Relaxed structures: InGaSb2

One point defect at a time was put into InGaSb2: In-on-Ga antisite; In vacancy. The perfect cell has 32 atoms. Its lattice was held, and the atoms relaxed.

A neutral In-on-Ga antisite in InGaSb2 (P-4m2), 32-atom cell, relaxed in PBE (VASP):
{"group": "I-42m", "cell": {"a": 12.852, "c": 12.871}, "sites": [["Ga", "2b", 0, 0, 0.5], ["Ga", "4c", 0, 0.5, 0], ["Ga", "8i", 0.2476, 0.2476, 0.4996], ["In", "2a", 0, 0, 0], ["In", "16j", 0, 0.252, 0.2515], ["Sb", "8i", 0.1237, 0.1237, 0.3828], ["Sb", "8i", 0.1312, 0.1312, 0.8781], ["Sb", "16j", 0.1243, 0.3748, 0.1155]]}

A neutral In vacancy in InGaSb2 (P-4m2), 32-atom cell, relaxed in PBE (VASP):
{"group": "I-42m", "cell": {"a": 12.852, "c": 12.871}, "sites": [["Ga", "16j", 0.0044, 0.2435, 0.7555], ["In", "2b", 0, 0, 0.5], ["In", "4c", 0, 0.5, 0], ["In", "8i", 0.2414, 0.2414, 0.9944], ["Sb", "8i", 0.1025, 0.1025, 0.8837], ["Sb", "8i", 0.1275, 0.1275, 0.3665], ["Sb", "16j", 0.1264, 0.3727, 0.1349]]}
